Relaxed structures: Mo4S3Te5

A uniaxial stress strained Mo4S3Te5 along [100]. Positive strain is tensile. Indices refer to the conventional cell of the ordered crystal (Cm). The atoms and the rest of the lattice relaxed, so that the only stress is the imposed one.

Mo4S3Te5 (Cm), relaxed in r2SCAN+rVV10 (VASP):
{"group": "Cm", "cell": {"a": 27.958, "b": 3.396, "c": 5.873, "beta": 102.06}, "sites": [["Mo", "2a", 0.1192, 0.5, 0.2758], ["Mo", "2a", 0.1196, 0, 0.7945], ["Mo", "2a", 0.3779, 0, 0.7131], ["Mo", "2a", 0.3781, 0.5, 0.2111], ["S", "2a", 0.064, 0.5, 0.8947], ["S", "2a", 0.067, 0, 0.4012], ["S", "2a", 0.1742, 0.5, 0.0071], ["Te", "2a", 0.1877, 0, 0.5201], ["Te", "2a", 0.3099, 0, 0.9791], ["Te", "2a", 0.3105, 0.5, 0.4771], ["Te", "2a", 0.4458, 0.5, 0.613], ["Te", "2a", 0.4462, 0, 0.1132]]}

Mo4S3Te5 (Cm), relaxed in rev-vdW-DF2 (Quantum ESPRESSO):
{"group": "Cm", "cell": {"a": 27.787, "b": 3.399, "c": 5.875, "beta": 102.13}, "sites": [["Mo", "2a", 0.1191, 0.5, 0.2756], ["Mo", "2a", 0.1196, 0, 0.7947], ["Mo", "2a", 0.3778, 0, 0.7134], ["Mo", "2a", 0.3781, 0.5, 0.2105], ["S", "2a", 0.0633, 0.5, 0.8941], ["S", "2a", 0.0663, 0, 0.4005], ["S", "2a", 0.1749, 0.5, 0.0078], ["Te", "2a", 0.1889, 0, 0.5213], ["Te", "2a", 0.3085, 0, 0.9779], ["Te", "2a", 0.3092, 0.5, 0.4757], ["Te", "2a", 0.4469, 0.5, 0.6141], ["Te", "2a", 0.4475, 0, 0.1144]]}

Mo4S3Te5 (Cm), -0.75% uniaxial strain along [100], relaxed in r2SCAN+rVV10 (VASP):
{"group": "Cm", "cell": {"a": 27.752, "b": 3.397, "c": 5.875, "beta": 101.93}, "sites": [["Mo", "2a", 0.1193, 0.5, 0.2758], ["Mo", "2a", 0.1197, 0, 0.7946], ["Mo", "2a", 0.3778, 0, 0.7132], ["Mo", "2a", 0.378, 0.5, 0.2109], ["S", "2a", 0.0637, 0.5, 0.8953], ["S", "2a", 0.0667, 0, 0.4019], ["S", "2a", 0.1746, 0.5, 0.0066], ["Te", "2a", 0.1881, 0, 0.5194], ["Te", "2a", 0.3094, 0, 0.9799], ["Te", "2a", 0.3101, 0.5, 0.4778], ["Te", "2a", 0.4461, 0.5, 0.6122], ["Te", "2a", 0.4465, 0, 0.1124]]}

Mo4S3Te5 (Cm), -0.75% uniaxial strain along [100], relaxed in rev-vdW-DF2 (Quantum ESPRESSO):
{"group": "Cm", "cell": {"a": 27.582, "b": 3.4, "c": 5.877, "beta": 102.06}, "sites": [["Mo", "2a", 0.1192, 0.5, 0.2757], ["Mo", "2a", 0.1197, 0, 0.795], ["Mo", "2a", 0.3777, 0, 0.7134], ["Mo", "2a", 0.378, 0.5, 0.2101], ["S", "2a", 0.063, 0.5, 0.8945], ["S", "2a", 0.0661, 0, 0.401], ["S", "2a", 0.1753, 0.5, 0.0077], ["Te", "2a", 0.1894, 0, 0.521], ["Te", "2a", 0.3079, 0, 0.9783], ["Te", "2a", 0.3087, 0.5, 0.4759], ["Te", "2a", 0.4472, 0.5, 0.6135], ["Te", "2a", 0.4478, 0, 0.1139]]}

Mo4S3Te5 (Cm), -1.5% uniaxial strain along [100], relaxed in r2SCAN+rVV10 (VASP):
{"group": "Cm", "cell": {"a": 27.542, "b": 3.399, "c": 5.877, "beta": 101.81}, "sites": [["Mo", "2a", 0.1193, 0.5, 0.2758], ["Mo", "2a", 0.1197, 0, 0.7948], ["Mo", "2a", 0.3777, 0, 0.7134], ["Mo", "2a", 0.378, 0.5, 0.2106], ["S", "2a", 0.0634, 0.5, 0.8958], ["S", "2a", 0.0664, 0, 0.4025], ["S", "2a", 0.1751, 0.5, 0.0062], ["Te", "2a", 0.1886, 0, 0.5187], ["Te", "2a", 0.3088, 0, 0.9807], ["Te", "2a", 0.3096, 0.5, 0.4785], ["Te", "2a", 0.4464, 0.5, 0.6114], ["Te", "2a", 0.4469, 0, 0.1117]]}

Mo4S3Te5 (Cm), -1.5% uniaxial strain along [100], relaxed in rev-vdW-DF2 (Quantum ESPRESSO):
{"group": "Cm", "cell": {"a": 27.374, "b": 3.402, "c": 5.879, "beta": 101.96}, "sites": [["Mo", "2a", 0.1192, 0.5, 0.2757], ["Mo", "2a", 0.1197, 0, 0.7952], ["Mo", "2a", 0.3776, 0, 0.7135], ["Mo", "2a", 0.3779, 0.5, 0.2099], ["S", "2a", 0.0627, 0.5, 0.895], ["S", "2a", 0.0658, 0, 0.4016], ["S", "2a", 0.1758, 0.5, 0.0074], ["Te", "2a", 0.1898, 0, 0.5205], ["Te", "2a", 0.3073, 0, 0.9789], ["Te", "2a", 0.3083, 0.5, 0.4764], ["Te", "2a", 0.4476, 0.5, 0.6128], ["Te", "2a", 0.4482, 0, 0.1133]]}

Mo4S3Te5 (Cm), -2.25% uniaxial strain along [100], relaxed in r2SCAN+rVV10 (VASP):
{"group": "Cm", "cell": {"a": 27.332, "b": 3.401, "c": 5.88, "beta": 101.74}, "sites": [["Mo", "2a", 0.1194, 0.5, 0.2758], ["Mo", "2a", 0.1198, 0, 0.795], ["Mo", "2a", 0.3776, 0, 0.7135], ["Mo", "2a", 0.3779, 0.5, 0.2104], ["S", "2a", 0.0631, 0.5, 0.8962], ["S", "2a", 0.0661, 0, 0.4028], ["S", "2a", 0.1755, 0.5, 0.006], ["Te", "2a", 0.189, 0, 0.5183], ["Te", "2a", 0.3083, 0, 0.9811], ["Te", "2a", 0.3092, 0.5, 0.4788], ["Te", "2a", 0.4467, 0.5, 0.6109], ["Te", "2a", 0.4473, 0, 0.1113]]}

Mo4S3Te5 (Cm), -2.25% uniaxial strain along [100], relaxed in rev-vdW-DF2 (Quantum ESPRESSO):
{"group": "Cm", "cell": {"a": 27.165, "b": 3.404, "c": 5.882, "beta": 101.81}, "sites": [["Mo", "2a", 0.1193, 0.5, 0.2756], ["Mo", "2a", 0.1198, 0, 0.7954], ["Mo", "2a", 0.3775, 0, 0.7138], ["Mo", "2a", 0.3779, 0.5, 0.2096], ["S", "2a", 0.0624, 0.5, 0.8957], ["S", "2a", 0.0655, 0, 0.4023], ["S", "2a", 0.1762, 0.5, 0.0068], ["Te", "2a", 0.1902, 0, 0.5196], ["Te", "2a", 0.3068, 0, 0.9798], ["Te", "2a", 0.308, 0.5, 0.4772], ["Te", "2a", 0.4479, 0.5, 0.6119], ["Te", "2a", 0.4486, 0, 0.1124]]}

Mo4S3Te5 (Cm), -2.25% uniaxial strain along [100], other dimensions held, relaxed in r2SCAN+rVV10 (VASP):
{"group": "Cm", "cell": {"a": 27.333, "b": 3.396, "c": 5.868, "beta": 101.78}, "sites": [["Mo", "2a", 0.1194, 0.5, 0.2758], ["Mo", "2a", 0.1198, 0, 0.7948], ["Mo", "2a", 0.3776, 0, 0.7135], ["Mo", "2a", 0.3779, 0.5, 0.2104], ["S", "2a", 0.0631, 0.5, 0.8957], ["S", "2a", 0.0661, 0, 0.4025], ["S", "2a", 0.1756, 0.5, 0.0062], ["Te", "2a", 0.1891, 0, 0.5186], ["Te", "2a", 0.3082, 0, 0.9808], ["Te", "2a", 0.3091, 0.5, 0.4784], ["Te", "2a", 0.4468, 0.5, 0.6114], ["Te", "2a", 0.4474, 0, 0.1118]]}

Mo4S3Te5 (Cm), -2.25% uniaxial strain along [100], other dimensions held, relaxed in rev-vdW-DF2 (Quantum ESPRESSO):
{"group": "Cm", "cell": {"a": 27.165, "b": 3.399, "c": 5.869, "beta": 101.87}, "sites": [["Mo", "2a", 0.1192, 0.5, 0.2757], ["Mo", "2a", 0.1198, 0, 0.7953], ["Mo", "2a", 0.3776, 0, 0.7137], ["Mo", "2a", 0.3779, 0.5, 0.2095], ["S", "2a", 0.0623, 0.5, 0.8952], ["S", "2a", 0.0654, 0, 0.4019], ["S", "2a", 0.1763, 0.5, 0.0072], ["Te", "2a", 0.1902, 0, 0.5201], ["Te", "2a", 0.3067, 0, 0.9793], ["Te", "2a", 0.3079, 0.5, 0.4766], ["Te", "2a", 0.448, 0.5, 0.6124], ["Te", "2a", 0.4488, 0, 0.113]]}
